Relaxed structures: ZrTi3N4

Films of ZrTi3N4 with (100) faces were cut to different thicknesses. Each has the bulk's composition, and bare surfaces. The in-plane lattice was held at the bulk's, and all atoms relaxed.

ZrTi3N4 (I4/mmm), relaxed in r2SCAN+rVV10:
{"group": "I4/mmm", "cell": {"a": 4.341, "c": 8.628}, "sites": [["N", "4c", 0, 0.5, 0], ["N", "4e", 0, 0, 0.2564], ["Ti", "2b", 0, 0, 0.5], ["Ti", "4d", 0, 0.5, 0.25], ["Zr", "2a", 0, 0, 0]]}

The (100) surface of ZrTi3N4 (I4/mmm), 4.3 Å film, relaxed in r2SCAN:
16
Lattice="8.6438 0 0 0 4.3489 0 0 0 15.1566" pbc="T T F"
N 4.322 0 6.397
Zr 4.322 2.174 6.401
N 2.09 2.174 6.476
N 6.554 2.174 6.476
N 0 0 6.587
Ti 2.077 0 6.634
Ti 6.567 0 6.634
Ti 0 2.174 6.697
Ti 4.322 0 8.459
Ti 2.245 2.174 8.523
Ti 6.398 2.174 8.523
N 4.322 2.174 8.569
N 2.232 0 8.681
N 6.411 0 8.681
Zr 0 0 8.755
N 0 2.174 8.759

The (100) surface of ZrTi3N4 (I4/mmm), 4.3 Å film, relaxed in PBEsol:
16
Lattice="8.5841 0 0 0 4.3187 0 0 0 15.1566" pbc="T T F"
N 4.292 0 6.396
Zr 4.292 2.159 6.422
N 2.074 2.159 6.479
N 6.511 2.159 6.479
N 0 0 6.575
Ti 2.071 0 6.639
Ti 6.513 0 6.639
Ti 0 2.159 6.703
Ti 4.292 0 8.454
Ti 2.221 2.159 8.517
Ti 6.363 2.159 8.517
N 4.292 2.159 8.582
Zr 0 0 8.734
N 2.219 0 8.678
N 6.366 0 8.678
N 0 2.159 8.76

The (100) surface of ZrTi3N4 (I4/mmm), 4.3 Å film, relaxed in r2SCAN+rVV10:
16
Lattice="8.628 0 0 0 4.3408 0 0 0 15.1566" pbc="T T F"
N 4.314 0 6.411
Zr 4.314 2.17 6.395
N 2.087 2.17 6.481
N 6.541 2.17 6.481
N 0 0 6.593
Ti 2.072 0 6.63
Ti 6.556 0 6.63
Ti 0 2.17 6.691
Ti 4.314 0 8.465
Ti 2.242 2.17 8.526
Ti 6.386 2.17 8.526
N 4.314 2.17 8.564
N 2.227 0 8.676
N 6.401 0 8.676
N 0 2.17 8.745
Zr 0 0 8.762

The (100) surface of ZrTi3N4 (I4/mmm), 6.5 Å film, relaxed in r2SCAN:
24
Lattice="8.6438 0 0 0 4.3489 0 0 0 17.3132" pbc="T T F"
N 0 0 6.39
N 4.322 0 6.424
N 2.096 2.174 6.451
Zr 4.322 2.174 6.528
N 6.548 2.174 6.451
Ti 2.075 0 6.655
Ti 6.569 0 6.655
Ti 0 2.174 6.652
Zr 0 0 8.657
N 2.211 0 8.657
Ti 4.322 0 8.657
N 6.432 0 8.657
N 0 2.174 8.657
Ti 2.219 2.174 8.657
N 4.322 2.174 8.657
Ti 6.424 2.174 8.657
Ti 2.075 0 10.658
Ti 6.569 0 10.658
Ti 0 2.174 10.661
Zr 4.322 2.174 10.785
N 0 0 10.923
N 4.322 0 10.89
N 2.096 2.174 10.863
N 6.548 2.174 10.863

The (100) surface of ZrTi3N4 (I4/mmm), 6.5 Å film, relaxed in PBEsol:
24
Lattice="8.5841 0 0 0 4.3187 0 0 0 17.3132" pbc="T T F"
N 0 0 6.4
N 4.292 0 6.43
N 2.083 2.159 6.459
Zr 4.292 2.159 6.546
N 6.501 2.159 6.459
Ti 2.074 0 6.667
Ti 6.51 0 6.667
Ti 0 2.159 6.664
Zr 0 0 8.657
N 2.197 0 8.657
Ti 4.292 0 8.657
N 6.387 0 8.657
N 0 2.159 8.657
Ti 2.19 2.159 8.657
N 4.292 2.159 8.657
Ti 6.394 2.159 8.657
Ti 2.074 0 10.646
Ti 6.51 0 10.646
Ti 0 2.159 10.649
Zr 4.292 2.159 10.767
N 0 0 10.913
N 4.292 0 10.883
N 2.083 2.159 10.854
N 6.501 2.159 10.854

The (100) surface of ZrTi3N4 (I4/mmm), 6.5 Å film, relaxed in r2SCAN+rVV10:
24
Lattice="8.628 0 0 0 4.3408 0 0 0 17.3132" pbc="T T F"
N 0 0 6.391
N 4.314 0 6.425
N 2.092 2.17 6.452
Zr 4.314 2.17 6.53
N 6.536 2.17 6.452
Ti 2.073 0 6.656
Ti 6.555 0 6.656
Ti 0 2.17 6.653
Zr 0 0 8.657
N 2.208 0 8.657
Ti 4.314 0 8.657
N 6.42 0 8.657
N 0 2.17 8.657
Ti 2.213 2.17 8.657
N 4.314 2.17 8.657
Ti 6.415 2.17 8.657
Ti 2.073 0 10.657
Ti 6.555 0 10.657
Ti 0 2.17 10.66
Zr 4.314 2.17 10.784
N 0 0 10.922
N 4.314 0 10.888
N 2.092 2.17 10.861
N 6.536 2.17 10.861

The (100) surface of ZrTi3N4 (I4/mmm), 8.6 Å film, relaxed in r2SCAN:
32
Lattice="8.6438 0 0 0 4.3489 0 0 0 19.4699" pbc="T T F"
N 0 0 6.422
N 4.322 0 6.427
N 2.101 2.174 6.492
Zr 4.322 2.174 6.47
N 6.543 2.174 6.492
Ti 2.073 0 6.655
Ti 6.571 0 6.655
Ti 0 2.174 6.668
N 4.322 2.174 8.535
N 2.222 0 8.633
N 6.422 0 8.633
Zr 0 0 8.703
Ti 4.322 0 8.68
N 0 2.174 8.671
Ti 2.163 2.174 8.707
Ti 6.481 2.174 8.707
Ti 2.159 0 10.762
N 4.322 0 10.799
Ti 6.485 0 10.762
Ti 0 2.174 10.79
N 2.1 2.174 10.837
Zr 4.322 2.174 10.767
N 6.543 2.174 10.837
N 0 0 10.935
Ti 4.322 0 12.802
Ti 2.249 2.174 12.815
Ti 6.395 2.174 12.815
Zr 0 0 13
N 2.221 0 12.978
N 6.423 0 12.978
N 0 2.174 13.043
N 4.322 2.174 13.048

The (100) surface of ZrTi3N4 (I4/mmm), 8.6 Å film, relaxed in PBEsol:
32
Lattice="8.5841 0 0 0 4.3187 0 0 0 19.4699" pbc="T T F"
N 0 0 6.438
N 4.292 0 6.447
N 2.084 2.159 6.507
Zr 4.292 2.159 6.495
N 6.5 2.159 6.507
Ti 2.071 0 6.674
Ti 6.513 0 6.674
Ti 0 2.159 6.688
N 2.208 0 8.644
N 6.376 0 8.644
N 4.292 2.159 8.551
Zr 0 0 8.709
Ti 4.292 0 8.685
N 0 2.159 8.68
Ti 2.145 2.159 8.708
Ti 6.439 2.159 8.708
Ti 2.147 0 10.762
N 4.292 0 10.789
Ti 6.437 0 10.762
Ti 0 2.159 10.785
N 2.084 2.159 10.826
Zr 4.292 2.159 10.761
N 6.5 2.159 10.826
N 0 0 10.919
Ti 4.292 0 12.782
Ti 2.221 2.159 12.796
Ti 6.363 2.159 12.796
Zr 0 0 12.974
N 2.208 0 12.962
N 6.376 0 12.962
N 0 2.159 13.023
N 4.292 2.159 13.032

The (100) surface of ZrTi3N4 (I4/mmm), 8.6 Å film, relaxed in r2SCAN+rVV10:
32
Lattice="8.628 0 0 0 4.3408 0 0 0 19.4699" pbc="T T F"
N 0 0 6.423
N 4.314 0 6.433
N 2.097 2.17 6.495
Zr 4.314 2.17 6.471
N 6.531 2.17 6.495
Ti 2.071 0 6.657
Ti 6.557 0 6.657
Ti 0 2.17 6.671
N 4.314 2.17 8.537
N 2.219 0 8.635
N 6.41 0 8.635
Zr 0 0 8.704
Ti 4.314 0 8.682
N 0 2.17 8.672
Ti 2.159 2.17 8.708
Ti 6.469 2.17 8.708
Ti 2.155 0 10.762
N 4.314 0 10.798
Ti 6.473 0 10.762
Ti 0 2.17 10.788
N 2.096 2.17 10.835
Zr 4.314 2.17 10.766
N 6.533 2.17 10.835
N 0 0 10.933
Ti 4.314 0 12.799
Ti 2.243 2.17 12.812
Ti 6.385 2.17 12.812
Zr 0 0 12.999
N 2.217 0 12.975
N 6.411 0 12.975
N 0 2.17 13.037
N 4.314 2.17 13.046

The (100) surface of ZrTi3N4 (I4/mmm), 10.8 Å film, relaxed in r2SCAN:
40
Lattice="8.6438 0 0 0 4.3489 0 0 0 21.6265" pbc="T T F"
N 0 0 6.396
N 4.322 0 6.407
N 2.098 2.174 6.455
Zr 4.322 2.174 6.472
N 6.546 2.174 6.455
Ti 2.084 0 6.629
Ti 6.559 0 6.629
Ti 0 2.174 6.631
Ti 4.322 0 8.612
Ti 2.194 2.174 8.641
N 4.322 2.174 8.585
Ti 6.45 2.174 8.641
Zr 0 0 8.655
N 2.215 0 8.66
N 6.429 0 8.66
N 0 2.174 8.665
N 0 0 10.813
Ti 2.155 0 10.813
N 4.322 0 10.813
Ti 6.489 0 10.813
Ti 0 2.174 10.813
N 2.109 2.174 10.813
Zr 4.322 2.174 10.813
N 6.535 2.174 10.813
Zr 0 0 12.972
N 2.215 0 12.967
Ti 4.322 0 13.015
N 6.429 0 12.967
N 0 2.174 12.962
Ti 2.194 2.174 12.986
N 4.322 2.174 13.042
Ti 6.45 2.174 12.986
Ti 2.084 0 14.998
Ti 6.559 0 14.998
Ti 0 2.174 14.995
N 0 0 15.231
N 4.322 0 15.219
N 2.098 2.174 15.172
Zr 4.322 2.174 15.154
N 6.546 2.174 15.172

The (100) surface of ZrTi3N4 (I4/mmm), 10.8 Å film, relaxed in PBEsol:
40
Lattice="8.5841 0 0 0 4.3187 0 0 0 21.6265" pbc="T T F"
N 0 0 6.421
N 4.292 0 6.433
N 2.081 2.159 6.481
Zr 4.292 2.159 6.509
N 6.503 2.159 6.481
Ti 2.086 0 6.659
Ti 6.498 0 6.659
Ti 0 2.159 6.659
Ti 4.292 0 8.633
N 4.292 2.159 8.605
Zr 0 0 8.669
N 2.202 0 8.676
N 6.382 0 8.676
N 0 2.159 8.68
Ti 2.165 2.159 8.661
Ti 6.419 2.159 8.661
N 0 0 10.813
Ti 2.149 0 10.813
N 4.292 0 10.813
Ti 6.435 0 10.813
Ti 0 2.159 10.813
N 2.092 2.159 10.813
Zr 4.292 2.159 10.813
N 6.492 2.159 10.813
N 0 2.159 12.946
Zr 0 0 12.958
N 2.202 0 12.951
Ti 4.292 0 12.994
N 6.382 0 12.951
Ti 2.165 2.159 12.966
N 4.292 2.159 13.022
Ti 6.419 2.159 12.966
Ti 2.086 0 14.967
Ti 6.498 0 14.967
Ti 0 2.159 14.967
N 2.081 2.159 15.145
Zr 4.292 2.159 15.118
N 6.503 2.159 15.145
N 0 0 15.206
N 4.292 0 15.194

The (100) surface of ZrTi3N4 (I4/mmm), 10.8 Å film, relaxed in r2SCAN+rVV10:
40
Lattice="8.628 0 0 0 4.3408 0 0 0 21.6265" pbc="T T F"
N 0 0 6.399
N 4.314 0 6.414
N 2.093 2.17 6.462
Zr 4.314 2.17 6.477
N 6.535 2.17 6.462
Ti 2.081 0 6.635
Ti 6.547 0 6.635
Ti 0 2.17 6.637
Ti 4.314 0 8.618
Ti 2.19 2.17 8.647
N 4.314 2.17 8.589
Ti 6.438 2.17 8.647
Zr 0 0 8.657
N 2.212 0 8.665
N 6.416 0 8.665
N 0 2.17 8.669
N 0 0 10.813
Ti 2.149 0 10.813
N 4.314 0 10.813
Ti 6.479 0 10.813
Ti 0 2.17 10.813
N 2.104 2.17 10.813
Zr 4.314 2.17 10.813
N 6.524 2.17 10.813
Zr 0 0 12.969
N 2.212 0 12.962
Ti 4.314 0 13.008
N 6.416 0 12.962
N 0 2.17 12.957
Ti 2.19 2.17 12.98
N 4.314 2.17 13.038
Ti 6.438 2.17 12.98
Ti 2.081 0 14.992
Ti 6.547 0 14.992
Ti 0 2.17 14.99
Zr 4.314 2.17 15.149
N 0 0 15.227
N 4.314 0 15.212
N 2.093 2.17 15.165
N 6.535 2.17 15.165
